Crystal record: AgCd2SbSe4 (Cm)

AgCd2SbSe4 was built from CuCd2InSe4 (Cm) by replacing Cu by Ag, then replacing In by Sb.

Method
VASP relaxed the cell in HSE06, with PBE PAW potentials (Se, Ag, Cd, Sb_GW), a 450 eV cutoff, Gaussian smearing of 0.02 eV, 25% exact exchange screened at 0.2 1/Å, and energies, forces and stresses corrected to twice the k-points along each axis by r2SCAN's change. A copy was also relaxed with r2SCAN (VASP).

Computing times, on virtual CPUs of a shared Intel Xeon server
Method | k-points | One run
HSE06 (VASP) | 4×2×4 | 8.3 min on 12 CPUs
r2SCAN (VASP) | 6×4×6 | 3.6 min on 2 CPUs
mBJ (VASP) | 6×4×6 | 17 min on 1 CPU
TASK (VASP) | 6×4×6 | 5.8 min on 1 CPU
M11 (VASP) | 3×2×3 | 4.4 min on 8 CPUs
One run is the wall time to compute the 8-atom cell from scratch, at fixed geometry with those k-points, plus any analysis of its bands, orbitals and charges, which differs between methods. Semilocal runs correct the energies, forces and stresses of HSE06 (VASP) for a coarse k-mesh, and a single run's time leaves them out.

A machine-learned potential finds that this structure, once disturbed, distorts and gains at least 11 meV per atom. Spin-orbit coupling is left out of the properties listed below, though the crystal holds Sb. The HSE06 k-mesh is coarse, which can put its gap about 0.05 eV off.

Structure
The crystal is monoclinic (Cm). Its primitive cell in JSON:
{"lattice_angstrom": [[0.0, 4.3552, 0.0], [-2.8702, 0.0, 6.6183], [7.7387, -2.1776, 0.6146]], "species": ["Ag", "Se", "Se", "Se", "Se", "Cd", "Cd", "Sb"], "fractional": [[0.9969, 0.9745, 0.9938], [0.9193, 0.2632, 0.8386], [0.7028, 0.7421, 0.4056], [0.4476, 0.746, 0.8952], [0.1708, 0.2331, 0.3416], [0.7336, 0.122, 0.4671], [0.2644, 0.6129, 0.5288], [0.514, 0.4621, 0.0279]]}

Properties
Band gap (eV): HSE06 gives 1.54, r2SCAN gives 1.27
Formation energy (eV/atom): HSE06 gives −0.424, r2SCAN gives −0.416
Volume per atom (Å³): HSE06 gives 28.84, r2SCAN gives 28.52

M11 typically makes a semiconductor's gap 4.2 eV too wide. The hybrid M11 in the program VASP disagrees on the band gap, giving 5.60 eV. PBEsol in the program VASP disagrees on the formation energy, giving −0.287 eV/atom. Local-orbital PBEsol+D3 in the program SIESTA has no result, as its relaxation didn't settle in 14 steps.

Stability
At 0 K, the machine-learned potential PET-OMat-S finds it unstable against strain.